Computed properties of Nb3ZnIn2 (P4/mmm)

Nb3ZnIn2 was derived from Zr3ZnIn2 (P4/mmm) by replacing Zr by Nb.

We optimised the atoms and lattice with plane-wave PBEsol in VASP, keeping the symmetry. For comparison we relaxed it with the machine-learned potential PET-MAD-S 1.6, r2SCAN (GPAW) and LDA (GPAW).

Computing times, on virtual CPUs of a shared Intel Xeon server
Method | k-points | One run
PBEsol (VASP) | 11×11×3 | not given
LDA (GPAW) | 11×11×3 | 1.7 min on 2 CPUs
r2SCAN (GPAW) | 11×11×3 | 2.4 min on 6 CPUs
HSE06 (VASP) | 12×12×4 | not given
PET-MAD-S 1.6 | n/a | under 1 s on 1 CPU
One run is the wall time to compute the 6-atom cell from scratch, at fixed geometry with those k-points, plus any analysis of its bands, orbitals and charges, which differs between methods. HSE06 (VASP) takes its exact exchange from every second k-point along each axis.

The density of states is a broadened average over interpolated bands, and can be 20% or more from the value at the Fermi level itself.

The crystal is tetragonal (P4/mmm). Its primitive cell in fractional coordinates:
a, b, c = 2.903, 2.903, 12.638 Å; α, β, γ = 90°, 90°, 90°
Zn 0.5 0.5 0.5
Nb 0 0 0
Nb 0 0 0.3527
Nb 0 0 0.6473
In 0.5 0.5 0.1762
In 0.5 0.5 0.8238

At 0 K, PBEsol finds no imaginary vibration at the zone centre, though PET-MAD-S 1.6 finds almost no stiffness against one strain.

Property | PBEsol | PET-MAD-S 1.6 | r2SCAN | LDA
Formation energy (eV/atom) | −0.013 | −0.043 | −0.078 | −0.043
Volume per atom (Å³) | 17.76 | 18.40 | 18.18 | 17.20
Bulk modulus (GPa) | 150 | n/a | 145 | n/a
Density of states at E_F (states/eV per atom) | 0.39 | n/a | 0.34 | 0.38
Shear modulus (GPa) | 60 | n/a | 62 | n/a
Debye temperature from elasticity (K) | 330 | n/a | 338 | n/a
Highest phonon at Γ (cm⁻¹) | 244 | 234 | n/a | n/a

It has no band gap in PBEsol, and the states at the Fermi level are mainly Nb d. It has none in HSE06 either. With 15×15×4 k-points in place of 11×11×3, PBEsol gives a density of states at E_F of 0.43 states/eV per atom.